Relaxed structures: Ta2Mo2S5Te3

In Ta2Mo2S5Te3, one S atom in 10 (site 3 of 5) was replaced by P, Cl or Br. All runs used one cell of 24 atoms, in which the atoms and the lattice relaxed.

P substituting for S (site 3 of 5) in Ta2Mo2S5Te3 (Cm), 1 in 10, relaxed in PBE+D3(BJ):
24
Lattice="0.0053 6.607 -0.0001 1.08 3.3045 -5.6903 -11.7882 -1.6609 -5.604" pbc="T T T"
S -9.282 3.298 -10.081
S -9.235 6.599 -10.075
Ta -7.929 1.669 -8.802
Ta -7.929 4.921 -8.801
S -3.377 4.976 -7.532
S -3.376 8.243 -7.536
S -9.8 1.622 -7.177
S -9.802 4.971 -7.178
S -6.815 1.637 -6.602
S -6.811 4.951 -6.602
Mo -8.487 -0.01 -5.952
Mo -8.483 3.296 -6.003
Ta -2.297 4.883 -5.379
Ta -2.293 8.331 -5.389
Te -4.529 3.304 -4.682
Te -4.384 6.61 -4.709
Te -0.492 3.299 -4.017
Te -0.589 6.608 -4.021
P -7.36 3.293 -3.862
S -7.343 -0.01 -3.794
Mo -2.824 3.304 -2.523
Mo -2.857 6.608 -2.433
Te -1.076 1.661 -1.19
Te -1.066 4.944 -1.192

Cl substituting for S (site 3 of 5) in Ta2Mo2S5Te3 (Cm), 1 in 10, relaxed in PBE+D3(BJ):
24
Lattice="-0.0001 6.516 0.0011 1.218 3.257 -5.6698 -12.138 -1.6296 -5.3633" pbc="T T T"
S -9.494 3.256 -9.767
S -9.434 6.515 -9.772
Ta -8.186 1.649 -8.465
Ta -8.186 4.864 -8.465
S -3.276 4.878 -7.643
S -3.278 8.151 -7.642
S -10.08 1.642 -6.904
S -10.079 4.872 -6.904
S -7.095 1.623 -6.267
S -7.096 4.892 -6.267
Mo -8.771 3.257 -5.667
Mo -8.794 -0.001 -5.648
Ta -2.21 4.915 -5.495
Ta -2.216 8.117 -5.493
Te -4.374 3.259 -4.803
Te -4.407 6.515 -4.804
Te -0.519 3.257 -4.029
Te -0.485 6.516 -4.025
S -7.669 -0.001 -3.459
Cl -7.607 3.257 -3.427
Mo -2.834 3.258 -2.5
Mo -2.823 6.515 -2.528
Te -1.062 1.626 -1.206
Te -1.065 4.888 -1.201

Br substituting for S (site 3 of 5) in Ta2Mo2S5Te3 (Cm), 1 in 10, relaxed in PBE+D3(BJ):
24
Lattice="-0.0005 6.5427 0.0006 1.2653 3.2707 -5.6746 -12.1659 -1.6352 -5.2733" pbc="T T T"
S -9.498 3.27 -9.673
S -9.412 6.542 -9.668
S -6.462 3.271 -9.011
Ta -8.202 1.667 -8.35
Ta -8.202 4.874 -8.351
S -10.11 1.647 -6.803
S -10.109 4.895 -6.802
S -7.135 1.63 -6.146
S -7.136 4.912 -6.146
Mo -8.805 3.271 -5.566
Mo -8.834 0 -5.537
Ta -2.166 4.955 -5.523
Ta -2.172 8.133 -5.521
Te -4.318 3.274 -4.853
Te -4.374 6.542 -4.846
Te -0.507 3.272 -4.049
Te -0.448 6.545 -4.04
Br -7.501 3.271 -3.27
Mo -2.797 6.542 -2.563
Mo -2.82 3.273 -2.521
S -4.472 1.623 -2.011
S -4.474 4.92 -2.011
Te -1.061 1.633 -1.219
Te -1.063 4.909 -1.214
